Relaxed structures: Ta2Pt9Al

In Ta2Pt9Al, one Ta atom in 4 was replaced by Ti or Nb. All runs used one cell of 24 atoms, in which the atoms and the lattice relaxed.

Ta2Pt9Al (P4/mmm), relaxed in r2SCAN+D3(BJ):
{"group": "P4/mmm", "cell": {"a": 3.931, "c": 11.782}, "sites": [["Al", "1a", 0, 0, 0], ["Pt", "1c", 0.5, 0.5, 0], ["Pt", "2e", 0, 0.5, 0.5], ["Pt", "2h", 0.5, 0.5, 0.3339], ["Pt", "4i", 0, 0.5, 0.1671], ["Ta", "2g", 0, 0, 0.3271]]}

Ta2Pt9Al (P4/mmm), relaxed in HSE06:
{"group": "P4/mmm", "cell": {"a": 3.939, "c": 11.814}, "sites": [["Al", "1a", 0, 0, 0], ["Pt", "1c", 0.5, 0.5, 0], ["Pt", "2e", 0, 0.5, 0.5], ["Pt", "2h", 0.5, 0.5, 0.3347], ["Pt", "4i", 0, 0.5, 0.168], ["Ta", "2g", 0, 0, 0.3266]]}

Ti substituting for Ta in Ta2Pt9Al (P4/mmm), 1 in 4, relaxed in r2SCAN:
{"group": "I4mm", "cell": {"a": 5.575, "c": 23.602}, "sites": [["Al", "2a", 0, 0, 0.0008], ["Al", "2a", 0, 0, 0.5017], ["Pt", "4b", 0, 0.5, 0], ["Pt", "4b", 0, 0.5, 0.1668], ["Pt", "4b", 0, 0.5, 0.333], ["Pt", "8c", 0.2497, 0.2497, 0.0841], ["Pt", "8c", 0.2499, 0.2499, 0.4161], ["Pt", "8c", 0.25, 0.25, 0.25], ["Ta", "2a", 0, 0, 0.3358], ["Ta", "2a", 0, 0, 0.6634], ["Ta", "2a", 0, 0, 0.8352], ["Ti", "2a", 0, 0, 0.1629]]}

Ti substituting for Ta in Ta2Pt9Al (P4/mmm), 1 in 4, relaxed in PBEsol:
{"group": "I4mm", "cell": {"a": 5.549, "c": 23.502}, "sites": [["Al", "2a", 0, 0, 0.0007], ["Al", "2a", 0, 0, 0.5015], ["Pt", "4b", 0, 0.5, 0.0001], ["Pt", "4b", 0, 0.5, 0.1668], ["Pt", "4b", 0, 0.5, 0.3331], ["Pt", "8c", 0.2495, 0.2495, 0.0842], ["Pt", "8c", 0.2499, 0.2499, 0.2499], ["Pt", "8c", 0.2499, 0.2499, 0.4161], ["Ta", "2a", 0, 0, 0.3356], ["Ta", "2a", 0, 0, 0.6636], ["Ta", "2a", 0, 0, 0.835], ["Ti", "2a", 0, 0, 0.1631]]}

Ti substituting for Ta in Ta2Pt9Al (P4/mmm), 1 in 4, relaxed in r2SCAN+D3(BJ):
{"group": "I4mm", "cell": {"a": 5.55, "c": 23.491}, "sites": [["Al", "2a", 0, 0, 0.0007], ["Al", "2a", 0, 0, 0.5016], ["Pt", "4b", 0, 0.5, 0], ["Pt", "4b", 0, 0.5, 0.1667], ["Pt", "4b", 0, 0.5, 0.3331], ["Pt", "8c", 0.2496, 0.2496, 0.0839], ["Pt", "8c", 0.2499, 0.2499, 0.2499], ["Pt", "8c", 0.2499, 0.2499, 0.4163], ["Ta", "2a", 0, 0, 0.3357], ["Ta", "2a", 0, 0, 0.6634], ["Ta", "2a", 0, 0, 0.8351], ["Ti", "2a", 0, 0, 0.163]]}

Ti substituting for Ta in Ta2Pt9Al (P4/mmm), 1 in 4, relaxed in HSE06:
{"group": "I4mm", "cell": {"a": 5.561, "c": 23.55}, "sites": [["Al", "2a", 0, 0, 0.0008], ["Al", "2a", 0, 0, 0.5016], ["Pt", "4b", 0, 0.5, 0], ["Pt", "4b", 0, 0.5, 0.167], ["Pt", "4b", 0, 0.5, 0.3329], ["Pt", "8c", 0.2497, 0.2497, 0.0843], ["Pt", "8c", 0.25, 0.25, 0.25], ["Pt", "8c", 0.25, 0.25, 0.4159], ["Ta", "2a", 0, 0, 0.3359], ["Ta", "2a", 0, 0, 0.6633], ["Ta", "2a", 0, 0, 0.8352], ["Ti", "2a", 0, 0, 0.1625]]}

Nb substituting for Ta in Ta2Pt9Al (P4/mmm), 1 in 4, relaxed in r2SCAN:
{"group": "I4mm", "cell": {"a": 5.584, "c": 23.684}, "sites": [["Al", "2a", 0, 0, 0.0002], ["Al", "2a", 0, 0, 0.5003], ["Nb", "2a", 0, 0, 0.1636], ["Pt", "4b", 0, 0.5, 0.167], ["Pt", "4b", 0, 0.5, 0.3331], ["Pt", "4b", 0, 0.5, 0.4998], ["Pt", "8c", 0.2496, 0.2496, 0.5835], ["Pt", "8c", 0.2496, 0.2496, 0.7504], ["Pt", "8c", 0.2498, 0.2498, 0.4161], ["Ta", "2a", 0, 0, 0.3362], ["Ta", "2a", 0, 0, 0.6634], ["Ta", "2a", 0, 0, 0.8363]]}

Nb substituting for Ta in Ta2Pt9Al (P4/mmm), 1 in 4, relaxed in PBEsol:
{"group": "I4mm", "cell": {"a": 5.558, "c": 23.575}, "sites": [["Al", "2a", 0, 0, 0.0002], ["Al", "2a", 0, 0, 0.5003], ["Nb", "2a", 0, 0, 0.1637], ["Pt", "4b", 0, 0.5, 0.1669], ["Pt", "4b", 0, 0.5, 0.3332], ["Pt", "4b", 0, 0.5, 0.4999], ["Pt", "8c", 0.2497, 0.2497, 0.5836], ["Pt", "8c", 0.2498, 0.2498, 0.7503], ["Pt", "8c", 0.2499, 0.2499, 0.4161], ["Ta", "2a", 0, 0, 0.336], ["Ta", "2a", 0, 0, 0.6637], ["Ta", "2a", 0, 0, 0.836]]}

Nb substituting for Ta in Ta2Pt9Al (P4/mmm), 1 in 4, relaxed in r2SCAN+D3(BJ):
{"group": "I4mm", "cell": {"a": 5.559, "c": 23.572}, "sites": [["Al", "2a", 0, 0, 0.0002], ["Al", "2a", 0, 0, 0.5003], ["Nb", "2a", 0, 0, 0.1636], ["Pt", "4b", 0, 0.5, 0.1669], ["Pt", "4b", 0, 0.5, 0.3332], ["Pt", "4b", 0, 0.5, 0.4998], ["Pt", "8c", 0.2496, 0.2496, 0.5833], ["Pt", "8c", 0.2497, 0.2497, 0.7504], ["Pt", "8c", 0.2499, 0.2499, 0.4164], ["Ta", "2a", 0, 0, 0.3362], ["Ta", "2a", 0, 0, 0.6635], ["Ta", "2a", 0, 0, 0.8363]]}

Nb substituting for Ta in Ta2Pt9Al (P4/mmm), 1 in 4, relaxed in HSE06:
{"group": "I4mm", "cell": {"a": 5.569, "c": 23.634}, "sites": [["Al", "2a", 0, 0, 0.0002], ["Al", "2a", 0, 0, 0.5004], ["Nb", "2a", 0, 0, 0.1634], ["Pt", "4b", 0, 0.5, 0.1673], ["Pt", "4b", 0, 0.5, 0.3328], ["Pt", "4b", 0, 0.5, 0.4998], ["Pt", "8c", 0.2497, 0.2497, 0.7503], ["Pt", "8c", 0.2498, 0.2498, 0.5838], ["Pt", "8c", 0.2498, 0.2498, 0.4159], ["Ta", "2a", 0, 0, 0.3364], ["Ta", "2a", 0, 0, 0.6632], ["Ta", "2a", 0, 0, 0.8365]]}
